Relaxed structures: Rh2PdZn3

Hydrostatic pressure was applied to Rh2PdZn3. The atoms and the lattice relaxed at each pressure.

Rh2PdZn3 (P4/mmm), relaxed in optB86b-vdW (VASP):
{"group": "P4/mmm", "cell": {"a": 3.014, "c": 9.016}, "sites": [["Pd", "1a", 0, 0, 0], ["Rh", "2g", 0, 0, 0.334], ["Zn", "1d", 0.5, 0.5, 0.5], ["Zn", "2h", 0.5, 0.5, 0.1729]]}

Rh2PdZn3 (P4/mmm), relaxed in BEEF-vdW (VASP):
{"group": "P4/mmm", "cell": {"a": 3.057, "c": 9.159}, "sites": [["Pd", "1a", 0, 0, 0], ["Rh", "2g", 0, 0, 0.3343], ["Zn", "1d", 0.5, 0.5, 0.5], ["Zn", "2h", 0.5, 0.5, 0.1741]]}

Rh2PdZn3 (P4/mmm), at 4 GPa, relaxed in r2SCAN (our DFT code):
{"group": "P4/mmm", "cell": {"a": 2.981, "c": 8.914}, "sites": [["Pd", "1a", 0, 0, 0], ["Rh", "2g", 0, 0, 0.334], ["Zn", "1d", 0.5, 0.5, 0.5], ["Zn", "2h", 0.5, 0.5, 0.1727]]}

Rh2PdZn3 (P4/mmm), at 4 GPa, relaxed in PBEsol (our DFT code):
{"group": "P4/mmm", "cell": {"a": 2.969, "c": 8.874}, "sites": [["Pd", "1a", 0, 0, 0], ["Rh", "2g", 0, 0, 0.3339], ["Zn", "1d", 0.5, 0.5, 0.5], ["Zn", "2h", 0.5, 0.5, 0.1721]]}

Rh2PdZn3 (P4/mmm), at 4 GPa, relaxed in BEEF-vdW (VASP):
{"group": "P4/mmm", "cell": {"a": 3.032, "c": 9.078}, "sites": [["Pd", "1a", 0, 0, 0], ["Rh", "2g", 0, 0, 0.3342], ["Zn", "1d", 0.5, 0.5, 0.5], ["Zn", "2h", 0.5, 0.5, 0.1734]]}

Rh2PdZn3 (P4/mmm), at 4 GPa, relaxed in r2SCAN+D3(BJ)-ATM (our DFT code):
{"group": "P4/mmm", "cell": {"a": 2.974, "c": 8.894}, "sites": [["Pd", "1a", 0, 0, 0], ["Rh", "2g", 0, 0, 0.3339], ["Zn", "1d", 0.5, 0.5, 0.5], ["Zn", "2h", 0.5, 0.5, 0.1726]]}

Rh2PdZn3 (P4/mmm), at 8 GPa, relaxed in r2SCAN (our DFT code):
{"group": "P4/mmm", "cell": {"a": 2.962, "c": 8.858}, "sites": [["Pd", "1a", 0, 0, 0], ["Rh", "2g", 0, 0, 0.3339], ["Zn", "1d", 0.5, 0.5, 0.5], ["Zn", "2h", 0.5, 0.5, 0.1723]]}

Rh2PdZn3 (P4/mmm), at 8 GPa, relaxed in PBEsol (our DFT code):
{"group": "P4/mmm", "cell": {"a": 2.95, "c": 8.819}, "sites": [["Pd", "1a", 0, 0, 0], ["Rh", "2g", 0, 0, 0.3338], ["Zn", "1d", 0.5, 0.5, 0.5], ["Zn", "2h", 0.5, 0.5, 0.1717]]}

Rh2PdZn3 (P4/mmm), at 8 GPa, relaxed in BEEF-vdW (VASP):
{"group": "P4/mmm", "cell": {"a": 3.01, "c": 9.007}, "sites": [["Pd", "1a", 0, 0, 0], ["Rh", "2g", 0, 0, 0.3341], ["Zn", "1d", 0.5, 0.5, 0.5], ["Zn", "2h", 0.5, 0.5, 0.1728]]}

Rh2PdZn3 (P4/mmm), at 8 GPa, relaxed in r2SCAN+D3(BJ)-ATM (our DFT code):
{"group": "P4/mmm", "cell": {"a": 2.956, "c": 8.839}, "sites": [["Pd", "1a", 0, 0, 0], ["Rh", "2g", 0, 0, 0.3339], ["Zn", "1d", 0.5, 0.5, 0.5], ["Zn", "2h", 0.5, 0.5, 0.1722]]}

Rh2PdZn3 (P4/mmm), at 12 GPa, relaxed in r2SCAN (our DFT code):
{"group": "P4/mmm", "cell": {"a": 2.945, "c": 8.806}, "sites": [["Pd", "1a", 0, 0, 0], ["Rh", "2g", 0, 0, 0.3338], ["Zn", "1d", 0.5, 0.5, 0.5], ["Zn", "2h", 0.5, 0.5, 0.172]]}

Rh2PdZn3 (P4/mmm), at 12 GPa, relaxed in PBEsol (our DFT code):
{"group": "P4/mmm", "cell": {"a": 2.934, "c": 8.77}, "sites": [["Pd", "1a", 0, 0, 0], ["Rh", "2g", 0, 0, 0.3338], ["Zn", "1d", 0.5, 0.5, 0.5], ["Zn", "2h", 0.5, 0.5, 0.1714]]}

Rh2PdZn3 (P4/mmm), at 12 GPa, relaxed in optB86b-vdW (VASP):
{"group": "P4/mmm", "cell": {"a": 2.955, "c": 8.836}, "sites": [["Pd", "1a", 0, 0, 0], ["Rh", "2g", 0, 0, 0.3338], ["Zn", "1d", 0.5, 0.5, 0.5], ["Zn", "2h", 0.5, 0.5, 0.1716]]}

Rh2PdZn3 (P4/mmm), at 12 GPa, relaxed in BEEF-vdW (VASP):
{"group": "P4/mmm", "cell": {"a": 2.99, "c": 8.943}, "sites": [["Pd", "1a", 0, 0, 0], ["Rh", "2g", 0, 0, 0.334], ["Zn", "1d", 0.5, 0.5, 0.5], ["Zn", "2h", 0.5, 0.5, 0.1723]]}

Rh2PdZn3 (P4/mmm), at 12 GPa, relaxed in r2SCAN+D3(BJ)-ATM (our DFT code):
{"group": "P4/mmm", "cell": {"a": 2.939, "c": 8.789}, "sites": [["Pd", "1a", 0, 0, 0], ["Rh", "2g", 0, 0, 0.3338], ["Zn", "1d", 0.5, 0.5, 0.5], ["Zn", "2h", 0.5, 0.5, 0.1719]]}

Rh2PdZn3 (P4/mmm), at 12 GPa, relaxed in HSE06 (our DFT code):
{"group": "P4/mmm", "cell": {"a": 2.95, "c": 8.844}, "sites": [["Pd", "1a", 0, 0, 0], ["Rh", "2g", 0, 0, 0.3341], ["Zn", "1d", 0.5, 0.5, 0.5], ["Zn", "2h", 0.5, 0.5, 0.1728]]}
